Relaxed structures: Ge4SSe3

Sheets with different numbers of (001) layers were taken from layered Ge4SSe3, stacked as in the bulk. Indices refer to the conventional cell of the ordered crystal (Pmc21). Each sheet stands free in vacuum, and its atoms and in-plane lattice relaxed.

A sheet of Ge4SSe3 (Pmc21), 1 layer, relaxed in rev-vdW-DF2 (VASP):
8
Lattice="3.9 0 0 0 8.4994 0 0 0 15.7961" pbc="T T F"
Se 1.95 0.984 6.579
Ge 0 2.765 6.612
Ge 0 6.9 6.692
S 1.95 5.281 6.784
Ge 1.95 0.653 9.104
Se 0 3.12 9.136
Ge 1.95 4.9 9.148
Se 0 7.379 9.193

A sheet of Ge4SSe3 (Pmc21), 2 layers, relaxed in rev-vdW-DF2 (VASP):
16
Lattice="3.8666 0 0 0 8.6419 0 0 0 21.2495" pbc="T T F"
Se 1.933 1.058 6.646
Ge 0 2.821 6.551
Ge 0 6.993 6.589
S 1.933 5.402 6.842
Se 0 3.222 9.078
Se 0 7.54 9.074
Ge 1.933 0.652 9.187
Ge 1.933 4.976 9.232
Ge 0 5.845 12.017
Ge 0 1.637 12.057
S 1.933 3.239 12.249
Se 1.933 7.602 12.162
Se 0 5.403 14.545
Se 0 1.112 14.591
Ge 1.933 3.639 14.627
Ge 1.933 7.994 14.676
